Relaxed structures: SnSi2CGe2

Films of SnSi2CGe2 with (11-20) faces were cut to different thicknesses. Each has the bulk's composition, and bare surfaces. Indices refer to the conventional cell of the ordered crystal (P3m1). The in-plane lattice was held at the bulk's, and all atoms relaxed.

The (11-20) surface of SnSi2CGe2 (P3m1), 3.8 Å film, relaxed in r2SCAN (VASP):
12
Lattice="9.3439 0 0 0 6.5799 0 0 0 14.8955" pbc="T T F"
Ge 2.307 3.02 6.101
Ge 8.545 5.303 6.108
C 5.082 0.996 6.928
Si 0.207 3.38 7.17
Si 3.339 1.187 7.262
Sn 6.215 5.854 7.258
Sn 6.215 2.564 7.638
Si 3.339 4.477 7.633
Si 0.207 0.09 7.726
C 5.082 4.286 7.967
Ge 8.545 2.013 8.787
Ge 2.307 6.31 8.795

The (11-20) surface of SnSi2CGe2 (P3m1), 5.7 Å film, relaxed in r2SCAN (VASP):
18
Lattice="9.3439 0 0 0 6.5799 0 0 0 16.7911" pbc="T T F"
Ge 8.629 5.529 6
Ge 2.543 3.514 6.142
Sn 6.014 5.593 6.733
C 5.081 0.931 6.79
Si 3.352 1.334 6.801
Si 0.271 3.577 7.049
Ge 8.619 1.86 8.396
Sn 5.982 2.163 8.396
Si 3.376 4.147 8.396
C 5.247 4.289 8.396
Si 9.159 5.989 8.396
Ge 2.269 6.395 8.396
Si 0.271 3.577 9.742
C 5.081 0.931 10.001
Si 3.352 1.334 9.99
Sn 6.014 5.593 10.058
Ge 2.543 3.514 10.649
Ge 8.629 5.529 10.791

The (11-20) surface of SnSi2CGe2 (P3m1), 5.7 Å film, relaxed in PBEsol (GPAW):
18
Lattice="9.3463 0 0 0 6.5786 0 0 0 16.7911" pbc="T T F"
Ge 8.615 5.536 5.985
Ge 2.56 3.557 6.113
C 5.078 0.935 6.801
Si 3.34 1.365 6.84
Sn 6.01 5.599 6.751
Si 0.287 3.583 7.064
Ge 8.645 1.813 8.396
Sn 5.998 2.157 8.396
Si 3.385 4.104 8.396
C 5.265 4.279 8.396
Si 9.133 5.917 8.396
Ge 2.249 6.369 8.396
Si 0.287 3.583 9.727
C 5.078 0.935 9.99
Si 3.34 1.365 9.951
Sn 6.01 5.599 10.04
Ge 2.56 3.557 10.678
Ge 8.615 5.536 10.806

The (11-20) surface of SnSi2CGe2 (P3m1), 7.6 Å film, relaxed in r2SCAN (VASP):
24
Lattice="9.3439 0 0 0 6.5799 0 0 0 18.6866" pbc="T T F"
Ge 8.61 5.549 5.962
Ge 2.603 3.486 6.098
Si 3.381 1.317 6.842
Si 0.281 3.541 6.79
C 5.113 0.947 6.852
Sn 6.043 5.597 6.897
Si 9.304 6.334 8.225
Si 3.307 4.264 8.346
Ge 8.603 2.068 8.365
Sn 5.958 2.204 8.37
Ge 2.345 6.446 8.372
C 5.187 4.306 8.453
C 5.187 1.016 10.233
Si 3.307 0.974 10.34
Ge 2.345 3.156 10.315
Ge 8.603 5.358 10.322
Sn 5.958 5.494 10.317
Si 9.304 3.044 10.462
Sn 6.043 2.307 11.789
C 5.113 4.237 11.835
Si 3.381 4.607 11.845
Si 0.281 0.251 11.897
Ge 2.603 0.196 12.589
Ge 8.61 2.259 12.725
